Crystal record: LaYCo2Bi4 (P4mm)

This crystal was modelled from LaCoSb2 (P4/nmm) by replacing Sb by Bi, then making a 1 + 1 superlattice of La and Y (001) planes.

We optimised the atoms and lattice with plane-wave PBEsol in VASP, keeping the symmetry. We then ran r2SCAN (GPAW) on the result. For comparison we relaxed it with the machine-learned potential MACE-MPA-0.

Computing times, on virtual CPUs of a shared Intel Xeon server
Method | k-points | One run
PBEsol (VASP) | 9×9×4 | not given
r2SCAN (GPAW) | 9×9×4 | 11 min on 8 CPUs
MACE-MPA-0 | n/a | under 1 s on 1 CPU
PBEsol+DMFT (w2dynamics) | 8×8×4 | not given
One run is the wall time to compute the 8-atom cell from scratch, at fixed geometry with those k-points, plus any analysis of its bands, orbitals and charges, which differs between methods. DMFT's k-points and times are for primitive cells, which can have fewer atoms, and one run covers its bands and all the iterations of its loop.

The density of states is a broadened average over interpolated bands, and can be 20% or more from the value at the Fermi level itself. Bulk LaYCo2Bi4 (1 + 1 superlattice) was computed with parallel spins. At its relaxed geometry under PBEsol, one antiparallel start ends about 60 meV per magnetic atom higher, and no other order was tried.

Tetragonal, P4mm (No. 99), with a = 4.487 Å, c = 9.565 Å
Co 2c (0, 1/2, 0.007)
Bi 2c (0, 1/2, 0.490), 1b (1/2, 1/2, 0.862), 1a (0, 0, 0.151)
Y 1b (1/2, 1/2, 0.223)
La 1a (0, 0, 0.771)

Property | Method and value
Formation energy (eV/atom) | PBEsol gives −0.438, MACE-MPA-0 gives −0.387
Spin moment per atom (μB) | PBEsol gives 0.23, r2SCAN gives 0.33
Volume per atom (Å³) | PBEsol gives 24.07, MACE-MPA-0 gives 25.09
Density of states within 0.4 eV of E_F (states/eV per atom) | PBEsol gives 0.65, r2SCAN gives 0.53

It has no band gap in PBEsol. Dynamical mean-field theory (PBEsol+DMFT in w2dynamics; U = 7.3 eV and J = 0.88 eV on Co d; no 4f states) describes the paramagnet at 600 K. Such results depend on U and J. The paramagnet is a metal whose quasiparticles are damped, so its mass enhancement is rough. It has a mass enhancement of 2.4 and unscreened d moments of up to 0.8 μB.

At 0 K, MACE-MPA-0 finds a vibration that is very soft or unstable.